Relaxed structures: NbC

In strained NbC, one Nb atom in 16 was replaced by Ti, Mo or Ta. All runs used one cell of 32 atoms, in which the atoms and the lattice normal to the strained plane relaxed.

NbC (I4/mmm), under -0.8% of biaxial strain in the (001) plane, relaxed in PBEsol (VASP):
{"group": "I4/mmm", "cell": {"a": 3.116, "c": 4.462}, "sites": [["C", "2b", 0, 0, 0.5], ["Nb", "2a", 0, 0, 0]]}

Ti substituting for Nb in NbC (I4/mmm), under -0.8% of biaxial strain in the (001) plane, 1 in 16, relaxed in PBEsol (VASP):
{"group": "I4/mmm", "cell": {"a": 8.815, "c": 8.909}, "sites": [["C", "4d", 0, 0.5, 0.25], ["C", "4e", 0, 0, 0.2471], ["C", "8f", 0.25, 0.25, 0.25], ["C", "8i", 0, 0.2468, 0], ["C", "8j", 0, 0.25, 0.5], ["Nb", "2b", 0, 0, 0.5], ["Nb", "4c", 0, 0.5, 0], ["Nb", "8h", 0.2487, 0.2487, 0], ["Nb", "16n", 0, 0.2489, 0.2483], ["Ti", "2a", 0, 0, 0]]}

Mo substituting for Nb in NbC (I4/mmm), under -0.8% of biaxial strain in the (001) plane, 1 in 16, relaxed in PBEsol (VASP):
{"group": "I4/mmm", "cell": {"a": 8.815, "c": 8.901}, "sites": [["C", "4d", 0, 0.5, 0.25], ["C", "4e", 0, 0, 0.2491], ["C", "8f", 0.25, 0.25, 0.25], ["C", "8i", 0, 0.249, 0], ["C", "8j", 0, 0.25, 0.5], ["Mo", "2a", 0, 0, 0], ["Nb", "2b", 0, 0, 0.5], ["Nb", "4c", 0, 0.5, 0], ["Nb", "8h", 0.25, 0.25, 0], ["Nb", "16n", 0, 0.25, 0.2496]]}

Ta substituting for Nb in NbC (I4/mmm), under -0.8% of biaxial strain in the (001) plane, 1 in 16, relaxed in PBEsol (VASP):
{"group": "I4/mmm", "cell": {"a": 8.815, "c": 8.923}, "sites": [["C", "4d", 0, 0.5, 0.25], ["C", "4e", 0, 0, 0.2489], ["C", "8f", 0.25, 0.25, 0.25], ["C", "8i", 0, 0.249, 0], ["C", "8j", 0, 0.25, 0.5], ["Nb", "2b", 0, 0, 0.5], ["Nb", "4c", 0, 0.5, 0], ["Nb", "8h", 0.2496, 0.2496, 0.5], ["Nb", "16n", 0, 0.2504, 0.2503], ["Ta", "2a", 0, 0, 0]]}
